Relaxed structures: GaAl6P5As2

In GaAl6P5As2, one As atom in 6 (next to 4 Al) was replaced by Si or Ge. All runs used one cell of 42 atoms, in which the atoms and the lattice relaxed.

Si substituting for As (next to 4 Al) in GaAl6P5As2 (R3m), 1 in 6, relaxed in PBE:
42
Lattice="0.0003 -6.8059 0 -5.8942 -3.4027 0 1.9649 -1.1344 -22.6296" pbc="T T T"
Si -1.965 -7.94 -20.321
As -3.929 -4.537 -20.268
As 0 -4.538 -20.268
Al -3.89 -6.828 -19.33
Al -0.039 -6.829 -19.329
Al -1.964 -3.358 -19.329
P -3.936 -6.802 -16.95
P 0.007 -6.802 -16.95
P -1.965 -3.411 -16.95
Ga -3.924 -9.071 -16.161
Ga -1.965 -5.678 -16.161
Ga -0.005 -2.265 -16.161
As -3.928 -9.073 -13.683
As -1.965 -5.673 -13.683
As -0.001 -2.268 -13.683
Al -1.965 -7.94 -12.798
Al -3.93 -4.537 -12.802
Al 0 -4.537 -12.802
P -1.964 -7.94 -10.414
P -3.93 -4.536 -10.417
P -0.001 -4.537 -10.417
Al -3.93 -6.805 -9.638
Al 0 -6.805 -9.635
Al -1.965 -3.403 -9.635
P -3.929 -6.806 -7.254
P 0.001 -6.806 -7.25
P -1.964 -3.403 -7.25
Al -3.929 -9.073 -6.471
Al -1.966 -5.672 -6.471
Al 0.002 -2.27 -6.471
P -3.929 -9.07 -4.087
P -1.968 -5.674 -4.087
P 0.004 -2.271 -4.087
Al -1.959 -7.943 -3.306
Al -3.929 -4.531 -3.306
Al -0.005 -4.54 -3.306
P -1.96 -7.943 -0.922
P -3.929 -4.533 -0.922
P -0.003 -4.54 -0.922
Al -3.929 -6.806 -0.128
Al 0.001 -6.806 -0.142
Al -1.964 -3.403 -0.142

Ge substituting for As (next to 4 Al) in GaAl6P5As2 (R3m), 1 in 6, relaxed in PBE:
42
Lattice="0.0002 -6.8089 0 -5.8968 -3.4043 0 1.9656 -1.1349 -22.648" pbc="T T T"
Ge -1.966 -7.943 -20.346
As -3.931 -4.539 -20.284
As 0 -4.539 -20.284
Al -3.908 -6.822 -19.334
Al -0.023 -6.822 -19.333
Al -1.965 -3.378 -19.333
P -3.94 -6.804 -16.955
P 0.008 -6.804 -16.955
P -1.966 -3.414 -16.955
Ga -3.925 -9.075 -16.167
Ga -1.966 -5.681 -16.167
Ga -0.006 -2.266 -16.167
As -3.929 -9.077 -13.688
As -1.966 -5.677 -13.688
As -0.002 -2.268 -13.688
Al -1.965 -7.944 -12.803
Al -3.931 -4.539 -12.81
Al 0 -4.539 -12.81
P -1.965 -7.944 -10.42
P -3.931 -4.539 -10.424
P 0 -4.539 -10.424
Al -3.932 -6.808 -9.646
Al 0.001 -6.809 -9.643
Al -1.966 -3.405 -9.643
P -3.931 -6.809 -7.262
P 0.001 -6.809 -7.258
P -1.965 -3.405 -7.258
Al -3.931 -9.077 -6.479
Al -1.967 -5.675 -6.479
Al 0.002 -2.271 -6.479
P -3.931 -9.073 -4.095
P -1.971 -5.677 -4.095
P 0.005 -2.272 -4.095
Al -1.958 -7.948 -3.315
Al -3.931 -4.531 -3.315
Al -0.007 -4.543 -3.315
P -1.958 -7.948 -0.93
P -3.931 -4.531 -0.93
P -0.007 -4.543 -0.93
Al -3.931 -6.809 -0.155
Al 0 -6.809 -0.145
Al -1.965 -3.405 -0.145
